Relaxed structures: HfTi2N3

Films of HfTi2N3 with (010) faces were cut to different thicknesses. Each has the bulk's composition, and bare surfaces. The in-plane lattice was held at the bulk's, and all atoms relaxed.

The (010) surface of HfTi2N3 (Immm), 4.4 Å film, relaxed in PBE (GPAW):
12
Lattice="9.2628 0 0 0 3.0922 0 0 0 15.1805" pbc="T T F"
N 1.608 0 6.423
N 7.654 0 6.423
Hf 0 1.546 6.466
N 4.631 0 6.579
Ti 3.107 1.546 6.659
Ti 6.156 1.546 6.659
Ti 1.524 0 8.522
Ti 7.739 0 8.522
N 0 1.546 8.601
Hf 4.631 0 8.715
N 3.023 1.546 8.757
N 6.24 1.546 8.757

The (010) surface of HfTi2N3 (Immm), 6.5 Å film, relaxed in PBE (GPAW):
18
Lattice="9.2628 0 0 0 3.0922 0 0 0 17.361" pbc="T T F"
N 1.591 0 6.421
N 4.631 0 6.432
N 7.672 0 6.421
Hf 0 1.546 6.581
Ti 3.098 1.546 6.655
Ti 6.165 1.546 6.655
Ti 1.58 0 8.68
Hf 4.631 0 8.68
Ti 7.683 0 8.68
N 0 1.546 8.68
N 3.047 1.546 8.68
N 6.215 1.546 8.68
Ti 3.098 1.546 10.706
Ti 6.165 1.546 10.706
Hf 0 1.546 10.78
N 1.591 0 10.94
N 4.631 0 10.929
N 7.672 0 10.94

The (010) surface of HfTi2N3 (Immm), 8.7 Å film, relaxed in PBE (GPAW):
24
Lattice="9.2628 0 0 0 3.0922 0 0 0 19.5415" pbc="T T F"
N 1.589 0 6.457
N 4.631 0 6.456
N 7.674 0 6.457
Hf 0 1.546 6.548
Ti 3.135 1.546 6.657
Ti 6.128 1.546 6.657
N 0 1.546 8.604
Ti 1.591 0 8.733
Hf 4.631 0 8.717
Ti 7.671 0 8.733
N 3.043 1.546 8.676
N 6.22 1.546 8.676
Hf 0 1.546 10.825
Ti 3.04 1.546 10.809
Ti 6.223 1.546 10.809
N 1.588 0 10.866
N 4.631 0 10.937
N 7.674 0 10.866
Ti 1.496 0 12.885
Ti 7.766 0 12.885
Hf 4.631 0 12.994
N 0 1.546 13.085
N 3.042 1.546 13.085
N 6.221 1.546 13.085
